Relaxed structures: Cu2HgSnS4

A uniaxial stress strained Cu2HgSnS4 along [100]. Positive strain is tensile. The atoms and the rest of the lattice relaxed, so that the only stress is the imposed one.

Cu2HgSnS4 (I-42m), relaxed in optPBE-vdW (VASP):
{"group": "I-42m", "cell": {"a": 5.683, "c": 11.1}, "sites": [["Cu", "4d", 0, 0.5, 0.25], ["Hg", "2a", 0, 0, 0], ["S", "8i", 0.2396, 0.2396, 0.6418], ["Sn", "2b", 0, 0, 0.5]]}

Cu2HgSnS4 (I-42m), -0.8% uniaxial strain along [100], relaxed in r2SCAN (our DFT code):
{"group": "I222", "cell": {"a": 5.543, "b": 5.606, "c": 10.964}, "sites": [["Cu", "4j", 0, 0.5, 0.2503], ["Hg", "2a", 0, 0, 0], ["S", "8k", 0.2401, 0.2398, 0.6411], ["Sn", "2c", 0, 0, 0.5]]}

Cu2HgSnS4 (I-42m), -0.8% uniaxial strain along [100], relaxed in PBEsol (our DFT code):
{"group": "I222", "cell": {"a": 5.489, "b": 5.552, "c": 10.918}, "sites": [["Cu", "4j", 0, 0.5, 0.2503], ["Hg", "2a", 0, 0, 0], ["S", "8k", 0.2425, 0.2422, 0.6428], ["Sn", "2c", 0, 0, 0.5]]}

Cu2HgSnS4 (I-42m), -0.8% uniaxial strain along [100], relaxed in HSE06 (our DFT code):
{"group": "I222", "cell": {"a": 5.568, "b": 5.633, "c": 10.997}, "sites": [["Cu", "4j", 0, 0.5, 0.2503], ["Hg", "2a", 0, 0, 0], ["S", "8k", 0.2393, 0.2389, 0.6372], ["Sn", "2c", 0, 0, 0.5]]}

Cu2HgSnS4 (I-42m), -1.6% uniaxial strain along [100], relaxed in r2SCAN (our DFT code):
{"group": "I222", "cell": {"a": 5.498, "b": 5.625, "c": 11.001}, "sites": [["Cu", "4j", 0, 0.5, 0.2507], ["Hg", "2a", 0, 0, 0], ["S", "8k", 0.2404, 0.2396, 0.641], ["Sn", "2c", 0, 0, 0.5]]}

Cu2HgSnS4 (I-42m), -1.6% uniaxial strain along [100], relaxed in PBEsol (our DFT code):
{"group": "I222", "cell": {"a": 5.444, "b": 5.57, "c": 10.954}, "sites": [["Cu", "4j", 0, 0.5, 0.2506], ["Hg", "2a", 0, 0, 0], ["S", "8k", 0.2428, 0.242, 0.6427], ["Sn", "2c", 0, 0, 0.5]]}

Cu2HgSnS4 (I-42m), -1.6% uniaxial strain along [100], relaxed in HSE06 (our DFT code):
{"group": "I222", "cell": {"a": 5.523, "b": 5.653, "c": 11.029}, "sites": [["Cu", "4j", 0, 0.5, 0.2506], ["Hg", "2a", 0, 0, 0], ["S", "8k", 0.2395, 0.2388, 0.6371], ["Sn", "2c", 0, 0, 0.5]]}

Cu2HgSnS4 (I-42m), -2.4% uniaxial strain along [100], relaxed in r2SCAN (our DFT code):
{"group": "I222", "cell": {"a": 5.454, "b": 5.643, "c": 11.037}, "sites": [["Cu", "4j", 0, 0.5, 0.2509], ["Hg", "2a", 0, 0, 0], ["S", "8k", 0.2406, 0.2395, 0.6409], ["Sn", "2c", 0, 0, 0.5]]}

Cu2HgSnS4 (I-42m), -2.4% uniaxial strain along [100], relaxed in PBEsol (our DFT code):
{"group": "I222", "cell": {"a": 5.4, "b": 5.589, "c": 10.989}, "sites": [["Cu", "4j", 0, 0.5, 0.2508], ["Hg", "2a", 0, 0, 0], ["S", "8k", 0.243, 0.2419, 0.6426], ["Sn", "2c", 0, 0, 0.5]]}

Cu2HgSnS4 (I-42m), -2.4% uniaxial strain along [100], relaxed in optPBE-vdW (VASP):
{"group": "I222", "cell": {"a": 5.547, "b": 5.738, "c": 11.211}, "sites": [["Cu", "4j", 0, 0.5, 0.2511], ["Hg", "2a", 0, 0, 0], ["S", "8k", 0.2404, 0.2391, 0.6415], ["Sn", "2c", 0, 0, 0.5]]}

Cu2HgSnS4 (I-42m), -2.4% uniaxial strain along [100], relaxed in LDA (GPAW):
{"group": "I222", "cell": {"a": 5.348, "b": 5.537, "c": 10.893}, "sites": [["Cu", "4j", 0, 0.5, 0.2508], ["Hg", "2a", 0, 0, 0], ["S", "8k", 0.2428, 0.2418, 0.6427], ["Sn", "2c", 0, 0, 0.5]]}

Cu2HgSnS4 (I-42m), -2.4% uniaxial strain along [100], relaxed in HSE06 (our DFT code):
{"group": "I222", "cell": {"a": 5.478, "b": 5.671, "c": 11.064}, "sites": [["Cu", "4j", 0, 0.5, 0.2508], ["Hg", "2a", 0, 0, 0], ["S", "8k", 0.2398, 0.2387, 0.637], ["Sn", "2c", 0, 0, 0.5]]}

Cu2HgSnS4 (I-42m), -2.4% uniaxial strain along [100], other dimensions held, relaxed in r2SCAN (our DFT code):
{"group": "I222", "cell": {"a": 5.454, "b": 5.588, "c": 10.929}, "sites": [["Cu", "4j", 0, 0.5, 0.2509], ["Hg", "2a", 0, 0, 0], ["S", "8k", 0.2408, 0.2399, 0.6413], ["Sn", "2c", 0, 0, 0.5]]}

Cu2HgSnS4 (I-42m), -2.4% uniaxial strain along [100], other dimensions held, relaxed in PBEsol (our DFT code):
{"group": "I222", "cell": {"a": 5.4, "b": 5.533, "c": 10.883}, "sites": [["Cu", "4j", 0, 0.5, 0.2508], ["Hg", "2a", 0, 0, 0], ["S", "8k", 0.2432, 0.2422, 0.6429], ["Sn", "2c", 0, 0, 0.5]]}

Cu2HgSnS4 (I-42m), -2.4% uniaxial strain along [100], other dimensions held, relaxed in HSE06 (our DFT code):
{"group": "I222", "cell": {"a": 5.478, "b": 5.613, "c": 10.969}, "sites": [["Cu", "4j", 0, 0.5, 0.2508], ["Hg", "2a", 0, 0, 0], ["S", "8k", 0.2401, 0.2391, 0.6377], ["Sn", "2c", 0, 0, 0.5]]}
